Relaxed structures: Rh2PdSb

One point defect at a time was put into Rh2PdSb: Rh vacancy; Pd vacancy; Sb vacancy. The perfect cell has 32 atoms. Its lattice was held, and the atoms relaxed.

Rh2PdSb (I4/mmm), relaxed in PBEsol:
{"group": "I4/mmm", "cell": {"a": 4.113, "c": 7.17}, "sites": [["Pd", "2a", 0, 0, 0], ["Rh", "4d", 0, 0.5, 0.25], ["Sb", "2b", 0, 0, 0.5]]}

A neutral Rh vacancy in Rh2PdSb (I4/mmm), 32-atom cell, relaxed in r2SCAN:
{"group": "I-4m2", "cell": {"a": 8.313, "c": 14.292}, "sites": [["Pd", "8i", 0, 0.2444, 0.3738], ["Pd", "8i", 0, 0.2786, 0.8685], ["Rh", "2a", 0, 0, 0], ["Rh", "2b", 0, 0, 0.5], ["Rh", "2c", 0, 0.5, 0.25], ["Rh", "4e", 0, 0, 0.2427], ["Rh", "4f", 0, 0.5, 0.0093], ["Rh", "8g", 0.2463, 0.2463, 0], ["Rh", "8h", 0.2456, 0.2544, 0.25], ["Sb", "8i", 0, 0.2459, 0.1237], ["Sb", "8i", 0, 0.2493, 0.626]]}

A neutral Rh vacancy in Rh2PdSb (I4/mmm), 32-atom cell, relaxed in PBEsol:
{"group": "I-4m2", "cell": {"a": 8.227, "c": 14.339}, "sites": [["Pd", "8i", 0, 0.2254, 0.6197], ["Pd", "8i", 0, 0.2552, 0.1239], ["Rh", "2a", 0, 0, 0], ["Rh", "2c", 0, 0.5, 0.25], ["Rh", "2d", 0, 0.5, 0.75], ["Rh", "4e", 0, 0, 0.2419], ["Rh", "4f", 0, 0.5, 0.5066], ["Rh", "8g", 0.2458, 0.2458, 0], ["Rh", "8h", 0.2473, 0.2527, 0.75], ["Sb", "8i", 0, 0.2495, 0.3767], ["Sb", "8i", 0, 0.2538, 0.8737]]}

A neutral Pd vacancy in Rh2PdSb (I4/mmm), 32-atom cell, relaxed in r2SCAN:
{"group": "I4/mmm", "cell": {"a": 8.313, "c": 14.292}, "sites": [["Pd", "2b", 0, 0, 0.5], ["Pd", "4c", 0, 0.5, 0], ["Pd", "8f", 0.25, 0.25, 0.25], ["Rh", "16n", 0, 0.2467, 0.122], ["Rh", "16n", 0, 0.2517, 0.3756], ["Sb", "4d", 0, 0.5, 0.25], ["Sb", "4e", 0, 0, 0.2485], ["Sb", "8h", 0.2463, 0.2463, 0]]}

A neutral Pd vacancy in Rh2PdSb (I4/mmm), 32-atom cell, relaxed in PBEsol:
{"group": "I4/mmm", "cell": {"a": 8.227, "c": 14.339}, "sites": [["Pd", "2b", 0, 0, 0.5], ["Pd", "4c", 0, 0.5, 0], ["Pd", "8f", 0.25, 0.25, 0.25], ["Rh", "16n", 0, 0.2476, 0.1226], ["Rh", "16n", 0, 0.2511, 0.3758], ["Sb", "4d", 0, 0.5, 0.25], ["Sb", "4e", 0, 0, 0.2487], ["Sb", "8h", 0.2458, 0.2458, 0]]}

A neutral Sb vacancy in Rh2PdSb (I4/mmm), 32-atom cell, relaxed in r2SCAN:
{"group": "I4/mmm", "cell": {"a": 8.313, "c": 14.292}, "sites": [["Pd", "4d", 0, 0.5, 0.25], ["Pd", "4e", 0, 0, 0.2575], ["Pd", "8h", 0.2334, 0.2334, 0], ["Rh", "16n", 0, 0.239, 0.1277], ["Rh", "16n", 0, 0.2541, 0.3806], ["Sb", "2b", 0, 0, 0.5], ["Sb", "4c", 0, 0.5, 0], ["Sb", "8f", 0.25, 0.25, 0.25]]}

A neutral Sb vacancy in Rh2PdSb (I4/mmm), 32-atom cell, relaxed in PBEsol:
{"group": "I4/mmm", "cell": {"a": 8.227, "c": 14.339}, "sites": [["Pd", "4d", 0, 0.5, 0.25], ["Pd", "4e", 0, 0, 0.2563], ["Pd", "8h", 0.2348, 0.2348, 0], ["Rh", "16n", 0, 0.2397, 0.1267], ["Rh", "16n", 0, 0.2535, 0.3801], ["Sb", "2b", 0, 0, 0.5], ["Sb", "4c", 0, 0.5, 0], ["Sb", "8f", 0.25, 0.25, 0.25]]}
